Mg2Si3GeO10 (P-1)

This crystal was modelled from CaGe2O5 (C2/c) by replacing 75% of the Ge by Si in an ordered pattern, then replacing Ca by Mg.

How was it computed?
We optimised the atoms and lattice with plane-wave r2SCAN in our DFT code, keeping the symmetry. We then ran the hybrid HSE06 (VASP) on the result. For comparison we relaxed it with PBEsol (our DFT code).

Computing times, on virtual CPUs of a shared AMD EPYC server
Method | k-points | One run
r2SCAN (our DFT code) | 5×5×4 | 90 s on 1 CPU
PBEsol (our DFT code) | 5×5×4 | 56 s on 1 CPU
r2SCAN (our DFT code, second run) | 5×5×4 | 49 s on 1 CPU
DD-r2SCANH (VASP) | 3×3×2 | not given
HSE06 (VASP) | 3×3×2 | not given
HSE06+BSE (VASP) | 4×4×4 | not given
One run is the wall time to compute the 16-atom cell from scratch, at fixed geometry with those k-points, plus any analysis of its bands, orbitals and charges, which differs between methods. One run of DD-r2SCANH (VASP) leaves out the run for its permittivity. The time of a method with +BSE in its name includes its semilocal bands and screening, but not the run whose gap it borrows.

Where are the atoms?
The crystal is triclinic (P-1). Its primitive cell in POSCAR format:
Mg2Si3GeO10
1.0
3.3638 -3.9407 -0.0868
3.3919 3.9564 -0.0658
-2.941 0.0086 6.0542
O Mg Ge Si
10 2 1 3
Direct
0.9181 0.0519 0.7518
0.0819 0.9481 0.2482
0.8651 0.3094 0.0956
0.1349 0.6906 0.9044
0.769 0.2445 0.4509
0.231 0.7555 0.5491
0.6791 0.6876 0.3433
0.3209 0.3124 0.6567
0.3364 0.2408 0.1006
0.6636 0.7592 0.8994
0.7416 0.3634 0.7693
0.2584 0.6366 0.2307
0 0 0.5
0 0 0
0.3314 0.6418 0.7515
0.6686 0.3582 0.2485

What is known of its stability?
At 0 K, r2SCAN finds no imaginary vibration at the zone centre.

What does the calculation predict?
Property | r2SCAN | HSE06 | PBEsol
Band gap (eV) | 4.98 | 6.18 | 4.03
Formation energy (eV/atom) | −2.767 | n/a | −2.622
Volume per atom (Å³) | 9.98 | n/a | 10.07
Mean static permittivity | 8.4 | n/a | 8.9
Bulk modulus (GPa) | n/a | n/a | 166
Harmonic-mean electron mass (m_e) | 0.433 | n/a | 0.421

In r2SCAN the gap is indirect; the valence edge is mainly O p. The hybrid DD-r2SCANH in the program VASP disagrees on the band gap, giving 8.24 eV. Excitons were added by the Bethe-Salpeter equation (HSE06+BSE, in VASP), on PBEsol bands moved rigidly to the gap of HSE06. In tests, such excitons' binding energies lay up to 35% above those of published calculations. The ions are held still. In a polar crystal their screening weakens the real binding, at times severalfold if it is well under 1 eV. The equation's k-mesh and limited bands can put its refractive index 5% off, or 10% near the absorption edge. HSE06's gap is often 1 to 3 eV too narrow in a wide-gap crystal, and about 1 eV in a thin film, which puts the excitons too low by as much, and an index up to 15% too high. In HSE06+BSE, the lowest direct exciton's binding energy is 0.96 eV and the mean refractive index at 589 nm is 1.79. The binding energy counts from the smallest direct gap, and that exciton is dark or weak.